Relaxed structures: VFeSb

Films of VFeSb with (110) faces were cut to different thicknesses. Each has the bulk's composition, and bare surfaces. Indices refer to the conventional cell of the ordered crystal (F-43m). The in-plane lattice was held at the bulk's, and all atoms relaxed.

The (110) surface of VFeSb (F-43m), 4.0 Å film, relaxed in PBEsol (GPAW) (doubtful):
6
Lattice="5.7271 0 0 0 4.0496 0 0 0 15.0231" pbc="T T F"
Sb 0.056 2.025 6.179
Fe 4.295 0 6.698
V 2.808 2.025 6.807
V 5.672 0 8.216
Fe 1.431 2.025 8.325
Sb 2.919 0 8.844

The (110) surface of VFeSb (F-43m), 6.1 Å film, relaxed in PBEsol (GPAW) (doubtful):
9
Lattice="5.7271 0 0 0 4.0496 0 0 0 17.0462" pbc="T T F"
Sb 0.12 2.025 6.308
Fe 4.285 0 6.644
V 2.917 2.025 6.675
Sb 2.727 0 8.523
V 5.554 0 8.523
Fe 1.415 2.025 8.523
Fe 4.285 0 10.403
V 2.917 2.025 10.371
Sb 0.12 2.025 10.738

The (110) surface of VFeSb (F-43m), 8.1 Å film, relaxed in PBEsol (GPAW) (doubtful):
12
Lattice="5.7271 0 0 0 4.0496 0 0 0 19.0693" pbc="T T F"
Sb 0.112 2.025 6.236
Fe 4.292 0 6.7
V 2.913 2.025 6.706
V 5.653 0 8.383
Fe 1.419 2.025 8.415
Sb 2.792 0 8.663
Sb 5.655 2.025 10.406
Fe 4.283 0 10.655
V 2.79 2.025 10.687
V 0.05 0 12.363
Fe 1.429 2.025 12.37
Sb 2.975 0 12.834

The (110) surface of VFeSb (F-43m), 10.1 Å film, relaxed in PBEsol (GPAW) (doubtful):
15
Lattice="5.7271 0 0 0 4.0496 0 0 0 21.0924" pbc="T T F"
Sb 0.136 2.025 6.268
Fe 4.311 0 6.664
V 2.917 2.025 6.691
V 5.629 0 8.44
Fe 1.427 2.025 8.474
Sb 2.785 0 8.586
Fe 4.262 0 10.546
V 2.851 2.025 10.546
Sb 5.722 2.025 10.546
Sb 2.785 0 12.507
Fe 1.427 2.025 12.618
V 5.629 0 12.653
Fe 4.311 0 14.429
V 2.917 2.025 14.401
Sb 0.136 2.025 14.825
